Relaxed structures: SnC

Films of SnC with (110) faces were cut to different thicknesses. Hydrogen caps every broken bond. The in-plane lattice was held at the bulk's, and all atoms relaxed.

The (110) surface of SnC (F-43m), 3.6 Å film, hydrogen-capped, relaxed in PBEsol (GPAW):
8
Lattice="5.0273 0 0 0 3.5548 0 0 0 17.6353" pbc="T T F"
H 4.736 0 6.49
H 1.896 1.777 7.097
Sn 3.757 0 7.923
C 2.543 1.777 7.995
C 0.029 0 9.641
Sn 1.243 1.777 9.713
H 4.41 0 10.539
H 2.222 1.777 11.145

The (110) surface of SnC (F-43m), 5.3 Å film, hydrogen-capped, relaxed in PBEsol (GPAW):
10
Lattice="5.0273 0 0 0 3.5548 0 0 0 19.4129" pbc="T T F"
H 4.765 0 6.523
H 1.904 1.777 7.07
Sn 3.754 0 7.937
C 2.534 1.777 7.98
C 5.004 0 9.706
Sn 1.232 1.777 9.706
C 2.534 1.777 11.433
Sn 3.754 0 11.476
H 1.904 1.777 12.343
H 4.765 0 12.89

The (110) surface of SnC (F-43m), 7.1 Å film, hydrogen-capped, relaxed in PBEsol (GPAW):
12
Lattice="5.0273 0 0 0 3.5548 0 0 0 21.1904" pbc="T T F"
H 4.761 0 6.511
H 1.903 1.777 7.079
Sn 3.761 0 7.933
C 2.542 1.777 7.983
C 5.01 0 9.702
Sn 1.24 1.777 9.713
Sn 3.754 0 11.477
C 2.496 1.777 11.489
C 0.028 0 13.208
Sn 1.247 1.777 13.257
H 4.416 0 14.111
H 2.247 1.777 14.679

The (110) surface of SnC (F-43m), 8.9 Å film, hydrogen-capped, relaxed in PBEsol (GPAW):
14
Lattice="5.0273 0 0 0 3.5548 0 0 0 22.968" pbc="T T F"
H 4.768 0 6.517
H 1.906 1.777 7.074
Sn 3.761 0 7.935
C 2.543 1.777 7.979
C 5.012 0 9.704
Sn 1.242 1.777 9.71
Sn 3.756 0 11.484
C 2.497 1.777 11.484
C 5.012 0 13.264
Sn 1.242 1.777 13.258
Sn 3.761 0 15.033
C 2.543 1.777 14.989
H 1.906 1.777 15.894
H 4.768 0 16.451
